Relaxed structures: RuIrO4

Biaxial strain was applied to RuIrO4 in the (010) plane. Positive strain is tensile. Indices refer to the conventional cell of the ordered crystal (Cmmm). On the tetragonal axes of the simpler crystal in which Ru and Ir aren't told apart, (010) is of the type {110}. The atoms and the rest of the lattice relaxed, so that the only stress is the imposed one.

RuIrO4 (Cmmm), relaxed in PBEsol (VASP):
{"group": "Cmmm", "cell": {"a": 6.324, "b": 6.327, "c": 3.133}, "sites": [["Ir", "2c", 0, 0.5, 0.5], ["O", "4g", 0.194, 0.5, 0], ["O", "4j", 0, 0.1905, 0.5], ["Ru", "2a", 0, 0, 0]]}

RuIrO4 (Cmmm), relaxed in LDA (SIESTA):
{"group": "Cmmm", "cell": {"a": 6.256, "b": 6.266, "c": 3.116}, "sites": [["Ir", "2c", 0, 0.5, 0.5], ["O", "4h", 0.1913, 0, 0.5], ["O", "4i", 0, 0.3073, 0], ["Ru", "2a", 0, 0, 0]]}

RuIrO4 (Cmmm), -0.8% biaxial strain in the (010) plane, relaxed in r2SCAN (VASP) (doubtful):
{"group": "Cmmm", "cell": {"a": 6.296, "b": 6.386, "c": 3.123}, "sites": [["Ir", "2c", 0, 0.5, 0.5], ["O", "4g", 0.195, 0.5, 0], ["O", "4j", 0, 0.1916, 0.5], ["Ru", "2a", 0, 0, 0]]}

RuIrO4 (Cmmm), -0.8% biaxial strain in the (010) plane, relaxed in PBEsol (VASP):
{"group": "Cmmm", "cell": {"a": 6.272, "b": 6.351, "c": 3.11}, "sites": [["Ir", "2c", 0, 0.5, 0.5], ["O", "4g", 0.1945, 0.5, 0], ["O", "4j", 0, 0.1912, 0.5], ["Ru", "2a", 0, 0, 0]]}

RuIrO4 (Cmmm), -0.8% biaxial strain in the (010) plane, relaxed in LDA (SIESTA):
{"group": "Cmmm", "cell": {"a": 6.217, "b": 6.282, "c": 3.092}, "sites": [["Ir", "2c", 0, 0.5, 0.5], ["O", "4g", 0.1931, 0.5, 0], ["O", "4j", 0, 0.1921, 0.5], ["Ru", "2a", 0, 0, 0]]}

RuIrO4 (Cmmm), -1.6% biaxial strain in the (010) plane, relaxed in r2SCAN (VASP) (doubtful):
{"group": "Cmmm", "cell": {"a": 6.245, "b": 6.413, "c": 3.098}, "sites": [["Ir", "2c", 0, 0.5, 0.5], ["O", "4g", 0.1954, 0.5, 0], ["O", "4j", 0, 0.1924, 0.5], ["Ru", "2a", 0, 0, 0]]}

RuIrO4 (Cmmm), -1.6% biaxial strain in the (010) plane, relaxed in PBEsol (VASP):
{"group": "Cmmm", "cell": {"a": 6.221, "b": 6.379, "c": 3.085}, "sites": [["Ir", "2c", 0, 0.5, 0.5], ["O", "4g", 0.1949, 0.5, 0], ["O", "4j", 0, 0.1921, 0.5], ["Ru", "2a", 0, 0, 0]]}

RuIrO4 (Cmmm), -1.6% biaxial strain in the (010) plane, relaxed in LDA (SIESTA):
{"group": "Cmmm", "cell": {"a": 6.167, "b": 6.31, "c": 3.067}, "sites": [["Ir", "2c", 0, 0.5, 0.5], ["O", "4g", 0.1934, 0.5, 0], ["O", "4j", 0, 0.193, 0.5], ["Ru", "2a", 0, 0, 0]]}

RuIrO4 (Cmmm), -2.4% biaxial strain in the (010) plane, relaxed in r2SCAN (VASP) (doubtful):
{"group": "Cmmm", "cell": {"a": 6.194, "b": 6.441, "c": 3.073}, "sites": [["Ir", "2c", 0, 0.5, 0.5], ["O", "4g", 0.1958, 0.5, 0], ["O", "4j", 0, 0.1933, 0.5], ["Ru", "2a", 0, 0, 0]]}

RuIrO4 (Cmmm), -2.4% biaxial strain in the (010) plane, relaxed in PBEsol (VASP):
{"group": "Cmmm", "cell": {"a": 6.171, "b": 6.407, "c": 3.06}, "sites": [["Ir", "2c", 0, 0.5, 0.5], ["O", "4g", 0.1954, 0.5, 0], ["O", "4j", 0, 0.1931, 0.5], ["Ru", "2a", 0, 0, 0]]}

RuIrO4 (Cmmm), -2.4% biaxial strain in the (010) plane, relaxed in LDA (SIESTA):
{"group": "Cmmm", "cell": {"a": 6.117, "b": 6.338, "c": 3.042}, "sites": [["Ir", "2c", 0, 0.5, 0.5], ["O", "4g", 0.1938, 0.5, 0], ["O", "4j", 0, 0.194, 0.5], ["Ru", "2a", 0, 0, 0]]}

RuIrO4 (Cmmm), -2.4% biaxial strain in the (010) plane, other dimensions held, relaxed in r2SCAN (VASP) (doubtful):
{"group": "Cmmm", "cell": {"a": 6.194, "b": 6.362, "c": 3.073}, "sites": [["Ir", "2c", 0, 0.5, 0.5], ["O", "4g", 0.1957, 0.5, 0], ["O", "4j", 0, 0.1926, 0.5], ["Ru", "2a", 0, 0, 0]]}

RuIrO4 (Cmmm), -2.4% biaxial strain in the (010) plane, other dimensions held, relaxed in PBEsol (VASP):
{"group": "Cmmm", "cell": {"a": 6.171, "b": 6.322, "c": 3.06}, "sites": [["Ir", "2c", 0, 0.5, 0.5], ["O", "4g", 0.1952, 0.5, 0], ["O", "4j", 0, 0.1923, 0.5], ["Ru", "2a", 0, 0, 0]]}

RuIrO4 (Cmmm), -2.4% biaxial strain in the (010) plane, other dimensions held, relaxed in LDA (SIESTA):
{"group": "Cmmm", "cell": {"a": 6.117, "b": 6.255, "c": 3.042}, "sites": [["Ir", "2c", 0, 0.5, 0.5], ["O", "4g", 0.1937, 0.5, 0], ["O", "4j", 0, 0.1932, 0.5], ["Ru", "2a", 0, 0, 0]]}
